Relaxed structures: Hf4CN3

Films of Hf4CN3 with (110) faces were cut to different thicknesses. Each has the bulk's composition, and bare surfaces. Indices refer to the conventional cell of the ordered crystal (P4/mmm). On the cubic axes of the simpler crystal in which C and N aren't told apart, (110) is of the type {100}. The in-plane lattice was held at the bulk's, and all atoms relaxed.

Hf4CN3 (P4/mmm), relaxed in PBEsol:
{"group": "P4/mmm", "cell": {"a": 3.203, "c": 9.059}, "sites": [["C", "1a", 0, 0, 0], ["Hf", "1c", 0.5, 0.5, 0], ["Hf", "1d", 0.5, 0.5, 0.5], ["Hf", "2g", 0, 0, 0.2476], ["N", "1b", 0, 0, 0.5], ["N", "2h", 0.5, 0.5, 0.2527]]}

The (110) surface of Hf4CN3 (P4/mmm), 4.5 Å film, relaxed in r2SCAN:
16
Lattice="9.1098 0 0 0 4.5558 0 0 0 15.2649" pbc="T T F"
C 0 2.278 6.367
N 2.323 0 6.53
N 6.787 0 6.53
Hf 0 0 6.572
Hf 4.555 0 6.561
Hf 2.223 2.278 6.553
N 4.555 2.278 6.565
Hf 6.886 2.278 6.553
Hf 2.223 0 8.712
N 4.555 0 8.7
Hf 6.886 0 8.712
Hf 0 2.278 8.693
N 2.323 2.278 8.735
Hf 4.555 2.278 8.704
N 6.787 2.278 8.735
C 0 0 8.898

The (110) surface of Hf4CN3 (P4/mmm), 4.5 Å film, relaxed in PBEsol:
16
Lattice="9.0589 0 0 0 4.5296 0 0 0 15.2649" pbc="T T F"
C 0 2.265 6.402
N 2.298 0 6.514
N 6.761 0 6.514
Hf 0 0 6.573
Hf 4.529 0 6.57
Hf 2.227 2.265 6.568
N 4.529 2.265 6.551
Hf 6.832 2.265 6.568
Hf 2.227 0 8.697
N 4.529 0 8.713
Hf 6.832 0 8.697
Hf 0 2.265 8.692
Hf 4.529 2.265 8.695
N 2.298 2.265 8.751
N 6.761 2.265 8.751
C 0 0 8.863

The (110) surface of Hf4CN3 (P4/mmm), 6.8 Å film, relaxed in r2SCAN:
24
Lattice="9.1098 0 0 0 4.5558 0 0 0 17.5297" pbc="T T F"
C 0 2.278 6.364
N 4.555 2.278 6.424
N 2.327 0 6.457
N 6.783 0 6.457
Hf 0 0 6.569
Hf 4.555 0 6.635
Hf 2.252 2.278 6.616
Hf 6.858 2.278 6.616
C 0 0 8.765
Hf 2.232 0 8.765
N 4.555 0 8.765
Hf 6.878 0 8.765
Hf 0 2.278 8.765
N 2.288 2.278 8.765
Hf 4.555 2.278 8.765
N 6.822 2.278 8.765
Hf 4.555 0 10.894
Hf 2.252 2.278 10.913
Hf 6.858 2.278 10.913
Hf 0 0 10.961
N 2.327 0 11.072
N 6.783 0 11.072
N 4.555 2.278 11.106
C 0 2.278 11.166

The (110) surface of Hf4CN3 (P4/mmm), 6.8 Å film, relaxed in PBEsol:
24
Lattice="9.0589 0 0 0 4.5296 0 0 0 17.5297" pbc="T T F"
C 0 2.265 6.395
N 4.529 2.265 6.432
N 2.302 0 6.463
N 6.757 0 6.463
Hf 0 0 6.58
Hf 4.529 0 6.647
Hf 2.249 2.265 6.629
Hf 6.81 2.265 6.629
C 0 0 8.765
Hf 2.234 0 8.765
N 4.529 0 8.765
Hf 6.825 0 8.765
Hf 0 2.265 8.765
N 2.268 2.265 8.765
Hf 4.529 2.265 8.765
N 6.791 2.265 8.765
Hf 4.529 0 10.882
Hf 2.249 2.265 10.9
Hf 6.81 2.265 10.9
Hf 0 0 10.95
N 2.302 0 11.067
N 6.757 0 11.067
C 0 2.265 11.135
N 4.529 2.265 11.098

The (110) surface of Hf4CN3 (P4/mmm), 9.1 Å film, relaxed in r2SCAN:
32
Lattice="9.1098 0 0 0 4.5558 0 0 0 19.7946" pbc="T T F"
C 0 2.278 6.357
N 2.322 0 6.504
N 6.787 0 6.504
N 4.555 2.278 6.482
Hf 0 0 6.555
Hf 4.555 0 6.611
Hf 2.242 2.278 6.591
Hf 6.868 2.278 6.591
C 0 0 8.689
N 4.555 0 8.665
N 2.288 2.278 8.673
N 6.822 2.278 8.673
Hf 2.246 0 8.828
Hf 6.864 0 8.828
Hf 0 2.278 8.803
Hf 4.555 2.278 8.839
Hf 0 0 10.991
Hf 4.555 0 10.955
Hf 2.246 2.278 10.966
Hf 6.864 2.278 10.966
N 2.288 0 11.122
N 6.822 0 11.122
C 0 2.278 11.105
N 4.555 2.278 11.129
Hf 2.242 0 13.203
Hf 6.868 0 13.203
Hf 0 2.278 13.239
Hf 4.555 2.278 13.183
N 4.555 0 13.313
N 2.322 2.278 13.291
N 6.787 2.278 13.291
C 0 0 13.438

The (110) surface of Hf4CN3 (P4/mmm), 9.1 Å film, relaxed in PBEsol:
32
Lattice="9.0589 0 0 0 4.5296 0 0 0 19.7946" pbc="T T F"
C 0 2.265 6.396
N 2.301 0 6.515
N 6.758 0 6.515
N 4.529 2.265 6.49
Hf 0 0 6.573
Hf 4.529 0 6.639
Hf 2.242 2.265 6.623
Hf 6.817 2.265 6.623
C 0 0 8.712
N 4.529 0 8.703
N 2.271 2.265 8.71
N 6.787 2.265 8.71
Hf 2.238 0 8.827
Hf 6.821 0 8.827
Hf 0 2.265 8.797
Hf 4.529 2.265 8.825
Hf 0 0 10.998
Hf 4.529 0 10.969
Hf 2.238 2.265 10.967
Hf 6.821 2.265 10.967
N 2.271 0 11.085
N 6.787 0 11.085
C 0 2.265 11.083
N 4.529 2.265 11.092
Hf 2.242 0 13.172
Hf 6.817 0 13.172
Hf 0 2.265 13.221
Hf 4.529 2.265 13.156
N 4.529 0 13.305
N 2.301 2.265 13.279
N 6.758 2.265 13.279
C 0 0 13.399

The (110) surface of Hf4CN3 (P4/mmm), 11.3 Å film, relaxed in r2SCAN:
40
Lattice="9.1098 0 0 0 4.5558 0 0 0 22.0594" pbc="T T F"
C 0 2.278 6.363
Hf 0 0 6.53
N 2.326 0 6.464
N 6.784 0 6.464
N 4.555 2.278 6.466
Hf 4.555 0 6.623
Hf 2.256 2.278 6.591
Hf 6.854 2.278 6.591
C 0 0 8.715
N 2.294 2.278 8.75
N 6.816 2.278 8.75
Hf 2.24 0 8.768
N 4.555 0 8.762
Hf 6.87 0 8.768
Hf 0 2.278 8.758
Hf 4.555 2.278 8.778
Hf 0 0 11.03
N 2.308 0 11.03
Hf 4.555 0 11.03
N 6.801 0 11.03
C 0 2.278 11.03
Hf 2.233 2.278 11.03
N 4.555 2.278 11.03
Hf 6.877 2.278 11.03
C 0 0 13.345
Hf 2.24 0 13.292
N 4.555 0 13.298
Hf 6.87 0 13.292
Hf 0 2.278 13.301
N 2.294 2.278 13.31
Hf 4.555 2.278 13.281
N 6.816 2.278 13.31
Hf 4.555 0 15.437
Hf 0 0 15.529
Hf 2.256 2.278 15.469
Hf 6.854 2.278 15.469
N 2.326 0 15.596
N 6.784 0 15.596
N 4.555 2.278 15.594
C 0 2.278 15.696

The (110) surface of Hf4CN3 (P4/mmm), 11.3 Å film, relaxed in PBEsol:
40
Lattice="9.0589 0 0 0 4.5296 0 0 0 22.0594" pbc="T T F"
C 0 2.265 6.405
N 2.303 0 6.482
N 6.756 0 6.482
N 4.529 2.265 6.481
Hf 0 0 6.557
Hf 4.529 0 6.645
Hf 2.253 2.265 6.618
Hf 6.806 2.265 6.618
C 0 0 8.73
Hf 2.241 0 8.784
N 4.529 0 8.776
Hf 6.818 0 8.784
Hf 0 2.265 8.772
N 2.274 2.265 8.765
Hf 4.529 2.265 8.791
N 6.784 2.265 8.765
Hf 0 0 11.03
N 2.283 0 11.03
Hf 4.529 0 11.03
N 6.776 0 11.03
C 0 2.265 11.03
Hf 2.234 2.265 11.03
N 4.529 2.265 11.03
Hf 6.824 2.265 11.03
C 0 0 13.329
Hf 2.241 0 13.276
N 4.529 0 13.283
Hf 6.818 0 13.276
Hf 0 2.265 13.287
N 2.274 2.265 13.295
Hf 4.529 2.265 13.269
N 6.784 2.265 13.295
Hf 4.529 0 15.414
Hf 2.253 2.265 15.441
Hf 6.806 2.265 15.441
Hf 0 0 15.502
N 2.303 0 15.577
N 6.756 0 15.577
N 4.529 2.265 15.578
C 0 2.265 15.654
